Relaxed structures: NbW2MoSe8

The amount of Sb in NbW2MoSe8 was varied, by putting it in place of one Se atom (next to 2 Nb and 1 W) in cells of 24 and 12 atoms. In each cell the atoms and the lattice relaxed.

Sb substituting for Se (next to 2 Nb and 1 W) in NbW2MoSe8 (Pmm2), 6.25% Sb, relaxed in r2SCAN+D3(BJ) (VASP):
24
Lattice="0 -6.6355 0 5.7728 3.3177 0.006 0.0131 0 13.2175" pbc="T T T"
Se 1.925 -3.31 1.612
Se 4.798 -1.659 1.611
Se 1.925 -0.007 1.612
Se 4.805 1.659 1.62
Sb 0.936 -4.977 4.532
Se 3.885 -3.322 5.031
Se 0.936 -1.659 4.984
Se 3.885 0.004 5.031
Nb 1.887 -3.395 6.709
W 4.922 -1.659 6.702
Nb 1.887 0.078 6.709
W 4.83 1.659 6.675
Se 3.874 -3.296 8.329
Se 3.874 -0.021 8.329
Se 0.959 -1.659 8.358
Se 0.95 -4.977 8.464
Se 1.937 -3.319 11.524
Se 4.824 -1.659 11.531
Se 1.937 0.002 11.524
Se 4.822 1.659 11.526
Mo 0.978 -4.977 13.182
W 3.852 -3.321 13.176
Mo 0.975 -1.659 13.172
W 3.852 0.003 13.176

Sb substituting for Se (next to 2 Nb and 1 W) in NbW2MoSe8 (Pmm2), 6.25% Sb, relaxed in PBE+D3(BJ) (VASP):
24
Lattice="0 -6.5806 0 5.7272 3.2903 0.0065 0.0143 0 12.9399" pbc="T T T"
Se 1.907 -3.281 1.639
Se 4.76 -1.645 1.64
Se 1.907 -0.009 1.639
Se 4.768 1.645 1.653
Sb 0.935 -4.935 4.37
Se 0.933 -1.645 4.813
Se 3.853 -3.296 4.86
Se 3.853 0.005 4.86
W 4.794 1.645 6.53
Nb 1.881 -3.358 6.564
W 4.872 -1.645 6.557
Nb 1.881 0.068 6.564
Se 3.842 -3.27 8.21
Se 0.957 -1.645 8.239
Se 3.842 -0.02 8.21
Se 0.946 -4.935 8.331
Se 1.92 -3.292 11.233
Se 4.789 -1.645 11.239
Se 1.92 0.002 11.233
Se 4.787 1.645 11.231
Mo 0.969 -4.935 12.912
W 3.824 -3.296 12.905
Mo 0.964 -1.645 12.901
W 3.824 0.005 12.905

Sb substituting for Se (next to 2 Nb and 1 W) in NbW2MoSe8 (Pmm2), 12.5% Sb, relaxed in r2SCAN+D3(BJ) (VASP):
12
Lattice="0 -3.2737 0 -5.8145 0 -0.008 -0.0182 0 -13.4862" pbc="T T T"
Se -0.994 -1.637 -11.916
Se -3.883 0 -11.921
Sb -4.939 -1.637 -8.77
Se -1.932 0 -8.235
W -0.891 -1.637 -6.58
Nb -3.916 0 -6.576
Se -4.865 -1.637 -4.862
Se -1.933 0 -4.947
Se -0.962 -1.637 -1.742
Se -3.87 0 -1.747
Mo -4.845 -1.637 -0.089
W -1.948 0 -0.094

Sb substituting for Se (next to 2 Nb and 1 W) in NbW2MoSe8 (Pmm2), 12.5% Sb, relaxed in PBE+D3(BJ) (VASP):
12
Lattice="0 -3.2536 0 -5.761 0 -0.0041 -0.0094 0 -13.1633" pbc="T T T"
Se -0.973 -1.627 -11.554
Se -3.837 0 -11.562
Sb -4.881 -1.627 -8.63
Se -1.913 0 -8.117
W -0.888 -1.627 -6.433
Nb -3.873 0 -6.425
Se -1.915 0 -4.774
Se -4.815 -1.627 -4.695
Se -0.95 -1.627 -1.751
Se -3.839 0 -1.749
Mo -4.802 -1.627 -0.072
W -1.927 0 -0.08
